Relaxed structures: HfWN2

In HfWN2, a fraction x of the Hf atoms was replaced by Zr. Every composition used one cell of 12 atoms with 3 of these sites, and the atoms and the lattice relaxed.

HfWN2 (P-6), relaxed in PBEsol (VASP):
{"group": "P-6", "cell": {"a": 5.217, "c": 5.808}, "sites": [["Hf", "1d", "1/3", "2/3", 0.5], ["Hf", "1e", "2/3", "1/3", 0], ["Hf", "1f", "2/3", "1/3", 0.5], ["N", "6l", 0.006, 0.3854, 0.2456], ["W", "1c", "1/3", "2/3", 0], ["W", "2g", 0, 0, 0.2536]]}

ZrWN2 (P-6), relaxed in PBEsol (VASP):
{"group": "P-6", "cell": {"a": 5.25, "c": 5.859}, "sites": [["N", "6l", 0.0094, 0.3829, 0.2427], ["W", "1c", "1/3", "2/3", 0], ["W", "2g", 0, 0, 0.2484], ["Zr", "1d", "1/3", "2/3", 0.5], ["Zr", "1e", "2/3", "1/3", 0], ["Zr", "1f", "2/3", "1/3", 0.5]]}
